Tetragonal TiNb3MoNi from first principles

TiNb3MoNi was derived from Ti4MoNi (P4/mmm) by replacing 75% of the Ti by Nb in an ordered pattern.

How was it computed?
Structure relaxed by r2SCAN in a DFT program. Relaxed separately: the hybrid HSE06, PBEsol and the machine-learned potential PET-OMat-S.

Computing times, on virtual CPUs of a shared AMD EPYC server
Method | k-points | One run
r2SCAN | 7×7×7 | 2 min on 1 CPU
PBEsol | 7×7×7 | 60 s on 1 CPU
r2SCAN+rVV10 | 7×7×7 | 79 s on 1 CPU
HSE06 | 7×7×7 | 55 s on 12 CPUs
HSEsol | 7×7×7 | 83 s on 12 CPUs
PET-OMat-S | n/a | under 1 s on 1 CPU
One run is the wall time to compute the 12-atom cell from scratch, at fixed geometry with those k-points, plus any analysis of its bands, orbitals and charges, which differs between methods.

The properties listed below are for a state with no moment on Ni. HSE06 tends to make a metal's bands too wide and its moments too large, so a GGA is often nearer to measurement. The density of states is a broadened average over interpolated bands, and can be 20% or more from the value at the Fermi level itself.

What does the calculation predict?
Formation energy (eV/atom): r2SCAN gives −0.116, HSE06 gives −0.101, PBEsol gives −0.123, PET-OMat-S gives −0.109
Volume per atom (Å³): r2SCAN gives 16.11, HSE06 gives 15.98, PBEsol gives 15.73, PET-OMat-S gives 16.37
Density of states within 0.4 eV of E_F (states/eV per atom): r2SCAN gives 0.92, HSE06 gives 0.69, PBEsol gives 0.97

It has no band gap in r2SCAN, and the states at the Fermi level are mainly Nb d and Ti d. It has none in HSE06 or HSEsol either.

What is known of its stability?
At 0 K, PBEsol finds it unstable, with imaginary vibration at the zone centre (down to 49i cm⁻¹).

Where are the atoms?
The crystal is tetragonal (I4/mmm). Its primitive cell in extended XYZ format, in Å:
12
Lattice="-3.1979 3.1979 0 -3.1979 -3.1979 0 3.1979 0 9.4548" pbc="T T T"
Nb 0 0 3.269
Nb -3.198 0 6.186
Nb -1.599 -1.599 1.594
Nb -1.599 1.599 1.594
Nb -1.599 -1.599 7.86
Nb -1.599 1.599 7.86
Ti -3.198 0 3.28
Ti 0 0 6.175
Ni -1.599 -1.599 4.727
Ni -1.599 1.599 4.727
Mo 0 0 0
Mo -3.198 0 0